Relaxed structures: RuFe2

Films of RuFe2 with (100) faces were cut to different thicknesses. Each has the bulk's composition, and bare surfaces. The in-plane lattice was held at the bulk's, and all atoms relaxed.

The (100) surface of RuFe2 (Fmmm), 4.3 Å film, spin-polarized, relaxed in PBE (Quantum ESPRESSO):
9
Lattice="4.2785 0 0 -2.1393 6.2331 0 0 0 15.8702" pbc="T T F"
Ru 2.139 0 6.649
Fe 0 2.061 6.591
Fe 2.139 4.173 6.591
Ru 0 0 7.935
Fe 2.139 2.207 7.935
Fe 0 4.026 7.935
Ru 2.139 0 9.221
Fe 0 2.061 9.279
Fe 2.139 4.173 9.279

The (100) surface of RuFe2 (Fmmm), 5.7 Å film, spin-polarized, relaxed in PBE (Quantum ESPRESSO):
12
Lattice="4.2785 0 0 -2.1393 6.2331 0 0 0 17.3054" pbc="T T F"
Ru 2.139 0 6.557
Fe 0 2.167 6.615
Fe 2.139 4.066 6.615
Ru 0 0 7.739
Fe 2.139 2.095 7.931
Fe 0 4.138 7.931
Fe 0 2.095 9.375
Fe 2.139 4.138 9.375
Ru 2.139 0 9.566
Ru 0 0 10.748
Fe 2.139 2.167 10.69
Fe 0 4.066 10.69

The (100) surface of RuFe2 (Fmmm), 7.2 Å film, spin-polarized, relaxed in PBE (Quantum ESPRESSO):
15
Lattice="4.2785 0 0 -2.1393 6.2331 0 0 0 18.7405" pbc="T T F"
Ru 2.139 0 6.633
Fe 0 2.119 6.608
Fe 2.139 4.114 6.608
Ru 0 0 7.841
Fe 2.139 2.149 7.949
Fe 0 4.084 7.949
Ru 2.139 0 9.37
Fe 0 2.087 9.37
Fe 2.139 4.146 9.37
Fe 2.139 2.149 10.791
Fe 0 4.084 10.791
Ru 0 0 10.899
Ru 2.139 0 12.107
Fe 0 2.119 12.133
Fe 2.139 4.114 12.133
